Relaxed structures: NbW4Mo

Films of NbW4Mo with (010) faces were cut to different thicknesses. Each has the bulk's composition, and bare surfaces. Indices refer to the conventional cell of the ordered crystal (Amm2). The in-plane lattice was held at the bulk's, and all atoms relaxed.

NbW4Mo (Amm2), relaxed in PBEsol:
{"group": "Amm2", "cell": {"a": 4.482, "b": 3.166, "c": 13.428}, "sites": [["Mo", "2b", 0.5, 0, 0.1647], ["Nb", "2b", 0.5, 0, 0.8328], ["W", "2a", 0, 0, 0.0003], ["W", "2a", 0, 0, 0.3334], ["W", "2a", 0, 0, 0.6664], ["W", "2b", 0.5, 0, 0.5024]]}

The (010) surface of NbW4Mo (Amm2), 4.7 Å film, relaxed in r2SCAN:
18
Lattice="13.5023 0 0 0 4.5077 0 0 0 16.1624" pbc="T T F"
Nb 8.629 2.254 6.479
W 2.69 0 6.558
W 6.895 0 6.596
Mo 4.314 2.254 6.553
W 11.581 0 6.827
W 13.148 2.254 6.811
W 0.376 0 8.081
W 4.646 0 8.081
W 8.892 0 8.081
Nb 2.329 2.254 8.081
W 6.617 2.254 8.081
Mo 10.898 2.254 8.081
W 11.581 0 9.335
W 13.148 2.254 9.351
W 2.69 0 9.605
W 6.895 0 9.566
Mo 4.314 2.254 9.609
Nb 8.629 2.254 9.683

The (010) surface of NbW4Mo (Amm2), 4.7 Å film, relaxed in PBEsol:
18
Lattice="13.4281 0 0 0 4.4822 0 0 0 16.1624" pbc="T T F"
Nb 8.589 2.241 6.496
W 2.668 0 6.568
W 6.855 0 6.6
Mo 4.291 2.241 6.563
W 11.516 0 6.818
W 13.077 2.241 6.799
W 0.367 0 8.081
W 4.63 0 8.081
W 8.86 0 8.081
Nb 2.302 2.241 8.081
W 6.574 2.241 8.081
Mo 10.843 2.241 8.081
W 11.516 0 9.344
W 13.077 2.241 9.363
W 2.668 0 9.595
W 6.855 0 9.562
Mo 4.291 2.241 9.599
Nb 8.589 2.241 9.667

The (010) surface of NbW4Mo (Amm2), 6.3 Å film, relaxed in r2SCAN:
24
Lattice="13.5023 0 0 0 4.5077 0 0 0 17.7436" pbc="T T F"
Nb 8.831 2.254 6.491
W 2.27 0 6.634
W 7.022 0 6.639
Mo 4.556 2.254 6.605
W 13.149 2.254 6.626
W 11.478 0 6.681
W 4.484 0 7.957
W 9.062 0 8.044
Nb 2.234 2.254 7.982
W 6.665 2.254 8.028
W 0.06 0 8.068
Mo 11.203 2.254 8.087
W 2.311 0 9.7
W 6.811 0 9.676
Mo 4.452 2.254 9.657
W 13.416 2.254 9.716
W 11.235 0 9.787
Nb 8.985 2.254 9.762
W 0.27 0 11.105
W 4.727 0 11.063
W 9.021 0 11.11
W 6.398 2.254 11.118
Mo 11.307 2.254 11.139
Nb 2.079 2.254 11.253

The (010) surface of NbW4Mo (Amm2), 6.3 Å film, relaxed in PBEsol:
24
Lattice="13.4281 0 0 0 4.4822 0 0 0 17.7436" pbc="T T F"
Nb 8.777 2.241 6.509
W 2.254 0 6.63
Mo 4.554 2.241 6.614
W 13.081 2.241 6.625
W 6.968 0 6.654
W 11.395 0 6.686
W 4.462 0 7.965
Nb 2.226 2.241 7.979
W 0.063 0 8.063
W 9.016 0 8.063
W 6.635 2.241 8.051
Mo 11.138 2.241 8.093
W 2.302 0 9.681
W 6.777 0 9.68
Mo 4.424 2.241 9.651
W 13.349 2.241 9.692
W 11.176 0 9.779
Nb 8.94 2.241 9.765
W 0.254 0 11.09
W 4.681 0 11.057
W 8.968 0 11.113
W 6.367 2.241 11.119
Mo 11.269 2.241 11.129
Nb 2.063 2.241 11.234

The (010) surface of NbW4Mo (Amm2), 7.9 Å film, relaxed in r2SCAN:
30
Lattice="13.5023 0 0 0 4.5077 0 0 0 19.3249" pbc="T T F"
Nb 8.76 2.254 6.478
W 2.559 0 6.601
W 6.916 0 6.634
Mo 4.275 2.254 6.564
W 13.182 2.254 6.625
W 11.522 0 6.656
W 8.999 0 8.046
W 0.05 0 8.081
W 4.546 0 8.087
Nb 2.246 2.254 8.058
W 6.698 2.254 8.057
Mo 11.221 2.254 8.085
W 2.324 0 9.662
W 6.805 0 9.662
W 11.289 0 9.662
Mo 4.515 2.254 9.662
Nb 8.961 2.254 9.662
W 13.443 2.254 9.662
W 0.05 0 11.244
W 4.546 0 11.238
Mo 11.221 2.254 11.24
W 8.999 0 11.279
Nb 2.246 2.254 11.267
W 6.698 2.254 11.267
W 2.559 0 12.724
W 6.916 0 12.691
W 11.522 0 12.669
W 13.182 2.254 12.7
Mo 4.275 2.254 12.761
Nb 8.76 2.254 12.847

The (010) surface of NbW4Mo (Amm2), 7.9 Å film, relaxed in PBEsol:
30
Lattice="13.4281 0 0 0 4.4822 0 0 0 19.3249" pbc="T T F"
Nb 8.742 2.241 6.503
W 2.541 0 6.611
Mo 4.257 2.241 6.585
W 13.114 2.241 6.639
W 6.854 0 6.651
W 11.452 0 6.665
W 0.054 0 8.088
W 4.526 0 8.095
W 8.953 0 8.053
Nb 2.229 2.241 8.063
W 6.663 2.241 8.06
Mo 11.148 2.241 8.091
W 2.308 0 9.662
W 6.767 0 9.662
W 11.226 0 9.662
Mo 4.49 2.241 9.662
Nb 8.911 2.241 9.662
W 13.369 2.241 9.662
W 0.054 0 11.236
W 4.526 0 11.229
Mo 11.148 2.241 11.234
W 8.953 0 11.272
Nb 2.229 2.241 11.262
W 6.663 2.241 11.265
W 2.541 0 12.714
W 6.854 0 12.673
W 11.452 0 12.66
Mo 4.257 2.241 12.739
W 13.114 2.241 12.686
Nb 8.742 2.241 12.822

The (010) surface of NbW4Mo (Amm2), 9.5 Å film, relaxed in r2SCAN:
36
Lattice="13.5023 0 0 0 4.5077 0 0 0 20.9061" pbc="T T F"
Mo 4.879 2.254 6.541
Nb 8.988 2.254 6.521
W 2.247 0 6.605
W 6.499 0 6.623
W 11.522 0 6.618
W 13.147 2.254 6.588
W 8.992 0 8.028
Nb 2.255 2.254 7.988
W 0.056 0 8.07
W 4.445 0 8.059
W 6.774 2.254 8.103
Mo 11.214 2.254 8.097
Mo 4.527 2.254 9.632
W 13.463 2.254 9.637
W 2.253 0 9.68
W 6.759 0 9.673
W 11.242 0 9.668
Nb 9.01 2.254 9.686
W 0.008 0 11.233
W 4.491 0 11.238
W 9.004 0 11.226
Nb 2.258 2.254 11.221
W 6.712 2.254 11.269
Mo 11.278 2.254 11.274
W 6.807 0 12.836
W 11.196 0 12.847
W 0.023 2.254 12.803
Mo 4.463 2.254 12.81
W 2.241 0 12.878
Nb 9.006 2.254 12.918
W 4.771 0 14.288
W 8.998 0 14.301
W 13.25 0 14.283
W 6.396 2.254 14.318
Nb 2.237 2.254 14.385
Mo 11.63 2.254 14.365

The (010) surface of NbW4Mo (Amm2), 9.5 Å film, relaxed in PBEsol:
36
Lattice="13.4281 0 0 0 4.4822 0 0 0 20.9061" pbc="T T F"
Nb 8.948 2.241 6.542
W 2.235 0 6.627
W 6.475 0 6.64
W 11.442 0 6.637
Mo 4.834 2.241 6.567
W 13.086 2.241 6.608
W 8.945 0 8.046
Nb 2.244 2.241 8
W 0.054 0 8.085
W 4.421 0 8.074
W 6.743 2.241 8.114
Mo 11.146 2.241 8.111
Mo 4.5 2.241 9.632
W 13.391 2.241 9.638
W 2.24 0 9.674
W 6.722 0 9.67
W 11.181 0 9.666
Nb 8.961 2.241 9.685
W 0.008 0 11.236
W 4.467 0 11.24
W 8.954 0 11.232
Nb 2.247 2.241 11.221
W 6.677 2.241 11.268
Mo 11.214 2.241 11.274
W 6.768 0 12.822
W 11.135 0 12.832
W 0.029 2.241 12.792
Mo 4.432 2.241 12.795
W 2.231 0 12.86
Nb 8.958 2.241 12.907
W 4.728 0 14.269
W 8.949 0 14.279
W 13.189 0 14.266
W 6.372 2.241 14.298
Mo 11.548 2.241 14.339
Nb 2.234 2.241 14.365
